Crystal record: InGa2Al2Sb4As (Cm)

InGa2Al2Sb4As was derived from InGa2Al2Sb5 (Cm; itself made from AlSb by substitution) by replacing 20% of the Sb by As in an ordered pattern.

How was it computed?
Structure relaxed by PBE in the program GPAW. Also run on that structure: the hybrid HSE06@PBE (GPAW). Relaxed separately: the machine-learned potential SevenNet-l3i5.

Computing times, on virtual CPUs of a shared server
Method | k-points | One run
PBE (GPAW) | 6×6×6 | 5.9 min on 8 CPUs
HSE06@PBE (GPAW) | 4×4×4 | 23 min on 8 CPUs
SevenNet-l3i5 | n/a | under 1 s on 1 CPU
One run is the wall time to compute the 10-atom cell from scratch, at fixed geometry with those k-points, plus any analysis of its bands, orbitals and charges, which differs between methods.

Where are the atoms?
{"space_group": "Cm (No. 8)", "abc_angstrom": [14.556, 4.39, 10.718], "angles": [90, 119.58, 90], "sites": [["Al", "2a", 0.6002, 0, 0.3871], ["Al", "2a", 0.4051, 0, 0.6108], ["Ga", "2a", 0.0042, 0, 0.0117], ["Ga", "2a", 0.2004, 0, 0.7906], ["In", "2a", 0.7885, 0, 0.1985], ["As", "2a", 0.589, 0, 0.1472], ["Sb", "2a", 0.4073, 0, 0.3628], ["Sb", "2a", 0.2002, 0, 0.5394], ["Sb", "2a", 0.0058, 0, 0.7612], ["Sb", "2a", 0.7994, 0, 0.9408]]}

What does the calculation predict?
Property | PBE | HSE06@PBE | SevenNet-l3i5
Band gap (eV) | 0.11 | 0.61 | n/a
Formation energy (eV/atom) | −0.186 | n/a | −0.178
Volume per atom (Å³) | 29.78 | n/a | 29.85
Bulk modulus (GPa) | n/a | n/a | 42

The PBE gap is so narrow that the bands may be crossed or inverted.

What is known of its stability?
At 0 K, SevenNet-l3i5 finds no imaginary vibration in a supercell of 80 atoms. Its PBE energy of mixing from InGa2Al2Sb5 and InGa2Al2As5 in the Cm structure is +17 meV/atom.